Relaxed structures: NbNiSi

Films of NbNiSi were cut with (001) or (100) faces. Each has the bulk's composition, and bare surfaces. The in-plane lattice was held at the bulk's, and all atoms relaxed.

The (001) surface of NbNiSi (Pnma), 10.5 Å film, relaxed in r2SCAN (VASP):
18
Lattice="6.212 0 0 0 3.6687 0 0 0 22.5007" pbc="T T F"
Nb 0.11 0.917 6.635
Si 4.405 2.752 6.689
Ni 2.245 2.752 7.361
Ni 4.016 0.917 8.122
Si 1.744 0.917 8.604
Nb 6.029 2.752 8.832
Nb 2.973 2.752 10.031
Si 4.841 0.917 10.367
Ni 0.905 0.917 10.815
Ni 5.307 2.752 11.686
Si 1.371 2.752 12.134
Nb 3.239 0.917 12.47
Nb 0.183 0.917 13.669
Si 4.468 2.752 13.897
Ni 2.196 2.752 14.378
Ni 3.967 0.917 15.14
Si 1.807 0.917 15.811
Nb 6.102 2.752 15.866

The (001) surface of NbNiSi (Pnma), 10.5 Å film, relaxed in PBEsol (VASP):
18
Lattice="6.1763 0 0 0 3.6612 0 0 0 22.5007" pbc="T T F"
Nb 0.116 0.915 6.663
Si 4.381 2.746 6.701
Ni 2.218 2.746 7.369
Ni 3.998 0.915 8.132
Si 1.733 0.915 8.623
Nb 5.992 2.746 8.845
Nb 2.955 2.746 10.034
Si 4.809 0.915 10.367
Ni 0.904 0.915 10.819
Ni 5.272 2.746 11.682
Si 1.367 2.746 12.134
Nb 3.222 0.915 12.467
Nb 0.185 0.915 13.656
Si 4.443 2.746 13.878
Ni 2.178 2.746 14.368
Ni 3.959 0.915 15.132
Si 1.795 0.915 15.8
Nb 6.061 2.746 15.838

The (100) surface of NbNiSi (Pnma), 9.3 Å film, relaxed in r2SCAN (VASP):
18
Lattice="3.6687 0 0 0 7.0431 0 0 0 22.0377" pbc="T T F"
Nb 0.917 5.722 6.754
Ni 0.917 3.021 7.519
Si 2.752 4.324 7.642
Si 0.917 0.822 8.024
Ni 2.752 6.654 8.619
Nb 2.752 2.272 9.317
Nb 0.917 4.807 9.554
Ni 0.917 0.468 10.381
Si 2.752 6.226 10.88
Si 0.917 2.705 11.157
Ni 2.752 3.99 11.657
Nb 2.752 1.285 12.484
Nb 0.917 5.793 12.721
Ni 0.917 3.133 13.418
Si 2.752 4.343 14.014
Si 0.917 0.803 14.396
Ni 2.752 6.543 14.518
Nb 2.752 2.2 15.283

The (100) surface of NbNiSi (Pnma), 9.3 Å film, relaxed in PBEsol (VASP):
18
Lattice="3.6612 0 0 0 7.0177 0 0 0 22.0377" pbc="T T F"
Nb 0.915 5.692 6.766
Ni 0.915 3.02 7.542
Si 2.746 4.323 7.681
Si 0.915 0.822 8.025
Ni 2.746 6.625 8.623
Nb 2.746 2.262 9.326
Nb 0.915 4.788 9.576
Ni 0.915 0.463 10.38
Si 2.746 6.199 10.883
Si 0.915 2.69 11.155
Ni 2.746 3.971 11.658
Nb 2.746 1.279 12.461
Nb 0.915 5.771 12.712
Ni 0.915 3.116 13.414
Si 2.746 4.33 14.012
Si 0.915 0.814 14.357
Ni 2.746 6.529 14.496
Nb 2.746 2.183 15.272
